Monoclinic SnGe3S8 from first principles

SnGe3S8 was built from GeS2 (I-42d) by replacing 25% of the Ge by Sn in an ordered pattern.

Our DFT code relaxed the cell in r2SCAN, with our DFT code's soft PAW datasets, plane waves to 500 eV, Gaussian smearing of 0.02 eV. That geometry also served for the hybrid HSE06 (VASP). A copy was also relaxed with PBEsol (our DFT code).

Computing times, on virtual CPUs of a shared AMD EPYC server
Method | k-points | One run
r2SCAN (our DFT code) | 5×5×4 | 2.4 min on 1 CPU
PBEsol (our DFT code) | 5×5×4 | 81 s on 1 CPU
r2SCAN (our DFT code, second run) | 5×5×4 | 73 s on 1 CPU
HSE06 (VASP) | 3×3×2 | not given
One run is the wall time to compute the 12-atom cell from scratch, at fixed geometry with those k-points, plus any analysis of its bands, orbitals and charges, which differs between methods.

The formation energy's elemental references include the S8 molecule.

{"space_group": "C2 (No. 5)", "abc_angstrom": [8.144, 9.17, 8.163], "angles": [90, 90.02, 90], "sites": [["S", "4c", 0.2438, 0.1366, 0.0186], ["S", "4c", 0.2361, 0.1172, 0.4877], ["S", "4c", 0.0115, 0.3774, 0.2586], ["S", "4c", 0.4817, 0.3692, 0.2661], ["Sn", "2a", 0, 0.5047, 0], ["Ge", "2b", 0, 0.9945, 0.5], ["Ge", "4c", 0.2423, 0.2499, 0.2589]]}

Property | Method and value
Band gap (eV) | r2SCAN gives 2.65, HSE06 gives 3.35, PBEsol gives 2.04
Formation energy (eV/atom) | r2SCAN gives −0.425, PBEsol gives −0.339
Volume per atom (Å³) | r2SCAN gives 25.40, PBEsol gives 24.57
Mean static permittivity | r2SCAN gives 8.2, PBEsol gives 9.4
Bulk modulus (GPa) | PBEsol gives 19

In r2SCAN the gap is direct in this ordered cell; the valence edge is mainly S p; the conduction edge is mainly S p and Sn s. Local-orbital LDA in the program CP2K disagrees on the volume per atom, giving 22.67 Å³.

At 0 K, r2SCAN finds no imaginary vibration at the zone centre.